Crystal record: MnRuCo2Pt2Ni2 (P4/mmm)

This crystal was derived from FeCoPtNi (P4/mmm; itself made from FePt2Ni by substitution) by making a 2 + 2 superlattice of Fe and Mn (001) planes, then replacing Fe by Ru.

The DFT code relaxed the cell in PBE, with the DFT code's soft PAW datasets, plane waves to 420 eV, Gaussian smearing of 0.1 eV. A copy was also relaxed with the machine-learned potential MACE-MPA-0 and r2SCAN.

Computing times, on virtual CPUs of a shared Intel Xeon (Granite Rapids) server
Method | k-points | Work | Runs | Total CPU time
PBE | 9×9×3 | 3 cells of 16 atoms, relaxed | 22 | 96 min
r2SCAN | 9×9×3 | 3 cells of 16 atoms, relaxed | 16 | 2.6 h
MACE-MPA-0 | n/a | 3 cells of 16 atoms, relaxed, some with phonons and elastic constants | 107 | 1.7 min
This crystal was computed as one of a series. A total includes any relaxation, mostly from another method's geometry, and further runs for band edges, spin states, other properties or references, whose cells and meshes can differ.

The formation energy's elemental references include antiferromagnetic fcc Mn. The density of states is a broadened average over interpolated bands, and can be 20% or more from the value at the Fermi level itself. The spins were started parallel, and another order may lie lower.

Formation energy (eV/atom): PBE gives −0.028, MACE-MPA-0 gives −0.044
Spin moment per atom (μB): PBE gives 1.12, r2SCAN gives 1.34
Volume per atom (Å³): PBE gives 12.88, MACE-MPA-0 gives 13.07, r2SCAN gives 12.77
Bulk modulus (GPa): MACE-MPA-0 gives 210
Density of states within 0.4 eV of E_F (states/eV per atom): PBE gives 1.10, r2SCAN gives 0.75

It has no band gap in PBE.

At 0 K, MACE-MPA-0 finds no imaginary vibration in a supercell of 64 atoms.

data_MnRuCo2Pt2Ni2
_symmetry_space_group_name_H-M 'P4/mmm'
_symmetry_Int_Tables_number 123
_cell_length_a 3.78
_cell_length_b 3.78
_cell_length_c 14.422
_cell_angle_alpha 90
_cell_angle_beta 90
_cell_angle_gamma 90
loop_
_atom_site_label
_atom_site_fract_x
_atom_site_fract_y
_atom_site_fract_z
Mn1 0 0 0.3677
Ru1 0 0 0.14
Co1 0 0.5 0.2489
Ni1 0.5 0.5 0.3688
Ni2 0.5 0.5 0.1337
Pt1 0 0.5 0
Pt2 0 0.5 0.5